Crystal record: PbWSe4 (P2/m)

This crystal was derived from SnMoS4 (P2/m; itself made from SnS2 by substitution) by replacing S by Se, then replacing Mo by W, then replacing Sn by Pb.

rev-vdW-DF2: plane-wave DFT (VASP), gave the structure

Computing times, on virtual CPUs of a shared server
Method | k-points | One run
rev-vdW-DF2 (VASP) | 6×10×5 | 4 min on 1 CPU
r2SCAN+rVV10 (VASP) | 6×10×5 | 4.2 min on 2 CPUs
One run is the wall time to compute the 6-atom cell from scratch, at fixed geometry with those k-points, plus any analysis of its bands, orbitals and charges, which differs between methods.

A machine-learned potential finds that this structure, once disturbed, distorts and gains at least 16 meV per atom. The density of states is a broadened average over interpolated bands, and can be 20% or more from the value at the Fermi level itself.

The crystal is monoclinic (P2/m). Its primitive cell in extended XYZ format, in Å:
6
Lattice="5.7153 0 0.3168 0 3.5361 0 0.3049 0 7.3165" pbc="T T T"
Se 1.53 1.768 1.06
Se 4.171 0 2.286
Se 1.849 0 5.347
Se 4.491 1.768 6.574
W 0 0 0
Pb 0.152 1.768 3.658

Property | rev-vdW-DF2
Formation energy (eV/atom) | −0.232
Volume per atom (Å³) | 24.59
Density of states at E_F (states/eV per atom) | 0.36

It has no band gap in rev-vdW-DF2, and the states at the Fermi level are mainly Se p and W d.